Relaxed structures: PdO2F2

Biaxial strain was applied to PdO2F2 in the (100) plane. Positive strain is tensile. Indices refer to the conventional cell of the ordered crystal (P-1). The atoms and the rest of the lattice relaxed, so that the only stress is the imposed one.

PdO2F2 (P-1), relaxed in r2SCAN+D3(BJ) (VASP):
{"group": "P-1", "cell": {"a": 4.684, "b": 5.403, "c": 5.65, "alpha": 69.35, "beta": 87.38, "gamma": 68.38}, "sites": [["F", "2i", 0.2228, 0.0437, 0.8663], ["F", "2i", 0.2562, 0.4344, 0.1355], ["O", "2i", 0.1831, 0.684, 0.5715], ["O", "2i", 0.3111, 0.8518, 0.4285], ["Pd", "2i", 0.019, 0.1865, 0.1573]]}

PdO2F2 (P-1), +0.8% biaxial strain in the (100) plane, relaxed in r2SCAN+D3(BJ) (VASP):
{"group": "P-1", "cell": {"a": 4.65, "b": 5.445, "c": 5.696, "alpha": 69.36, "beta": 87.31, "gamma": 68.05}, "sites": [["F", "2i", 0.2222, 0.0436, 0.8669], ["F", "2i", 0.2554, 0.4334, 0.1351], ["O", "2i", 0.183, 0.6866, 0.5712], ["O", "2i", 0.3118, 0.8518, 0.4286], ["Pd", "2i", 0.0185, 0.1862, 0.1572]]}

PdO2F2 (P-1), +0.8% biaxial strain in the (100) plane, relaxed in rev-vdW-DF2 (VASP):
{"group": "P-1", "cell": {"a": 4.733, "b": 5.494, "c": 5.733, "alpha": 69.34, "beta": 87.24, "gamma": 68.2}, "sites": [["F", "2i", 0.2197, 0.0452, 0.866], ["F", "2i", 0.2531, 0.4345, 0.1342], ["O", "2i", 0.1842, 0.6865, 0.5714], ["O", "2i", 0.3093, 0.8523, 0.4275], ["Pd", "2i", 0.0178, 0.1868, 0.1563]]}

PdO2F2 (P-1), +1.6% biaxial strain in the (100) plane, relaxed in r2SCAN+D3(BJ) (VASP):
{"group": "P-1", "cell": {"a": 4.613, "b": 5.488, "c": 5.741, "alpha": 69.36, "beta": 87.18, "gamma": 67.74}, "sites": [["F", "2i", 0.2216, 0.0436, 0.867], ["F", "2i", 0.255, 0.4325, 0.1346], ["O", "2i", 0.183, 0.6893, 0.5708], ["O", "2i", 0.3129, 0.8521, 0.4284], ["Pd", "2i", 0.018, 0.186, 0.157]]}

PdO2F2 (P-1), +1.6% biaxial strain in the (100) plane, relaxed in rev-vdW-DF2 (VASP):
{"group": "P-1", "cell": {"a": 4.7, "b": 5.537, "c": 5.779, "alpha": 69.34, "beta": 87.12, "gamma": 67.87}, "sites": [["F", "2i", 0.2191, 0.045, 0.8664], ["F", "2i", 0.2524, 0.4335, 0.1338], ["O", "2i", 0.1841, 0.6891, 0.571], ["O", "2i", 0.3101, 0.8524, 0.4275], ["Pd", "2i", 0.0173, 0.1866, 0.1561]]}

PdO2F2 (P-1), +2.4% biaxial strain in the (100) plane, relaxed in r2SCAN+D3(BJ) (VASP):
{"group": "P-1", "cell": {"a": 4.577, "b": 5.531, "c": 5.786, "alpha": 69.36, "beta": 87.05, "gamma": 67.41}, "sites": [["F", "2i", 0.221, 0.0435, 0.8673], ["F", "2i", 0.2545, 0.4315, 0.1343], ["O", "2i", 0.1829, 0.692, 0.5704], ["O", "2i", 0.314, 0.8521, 0.4284], ["Pd", "2i", 0.0175, 0.1858, 0.1568]]}

PdO2F2 (P-1), +2.4% biaxial strain in the (100) plane, relaxed in rev-vdW-DF2 (VASP):
{"group": "P-1", "cell": {"a": 4.666, "b": 5.581, "c": 5.824, "alpha": 69.34, "beta": 87.0, "gamma": 67.54}, "sites": [["F", "2i", 0.2184, 0.0448, 0.8668], ["F", "2i", 0.2518, 0.4325, 0.1335], ["O", "2i", 0.184, 0.6917, 0.5707], ["O", "2i", 0.3109, 0.8525, 0.4275], ["Pd", "2i", 0.0168, 0.1864, 0.1558]]}

PdO2F2 (P-1), +2.4% biaxial strain in the (100) plane, other dimensions held, relaxed in r2SCAN+D3(BJ) (VASP):
{"group": "P-1", "cell": {"a": 4.699, "b": 5.532, "c": 5.786, "alpha": 69.36, "beta": 87.35, "gamma": 67.96}, "sites": [["F", "2i", 0.2172, 0.0433, 0.8686], ["F", "2i", 0.2488, 0.4322, 0.1344], ["O", "2i", 0.1819, 0.6929, 0.5717], ["O", "2i", 0.3059, 0.8566, 0.429], ["Pd", "2i", 0.0164, 0.1861, 0.1566]]}

PdO2F2 (P-1), +2.4% biaxial strain in the (100) plane, other dimensions held, relaxed in rev-vdW-DF2 (VASP):
{"group": "P-1", "cell": {"a": 4.784, "b": 5.581, "c": 5.824, "alpha": 69.34, "beta": 87.28, "gamma": 68.06}, "sites": [["F", "2i", 0.2146, 0.0446, 0.8679], ["F", "2i", 0.2463, 0.4333, 0.1336], ["O", "2i", 0.1829, 0.6926, 0.5718], ["O", "2i", 0.3034, 0.8566, 0.428], ["Pd", "2i", 0.0159, 0.1867, 0.1557]]}
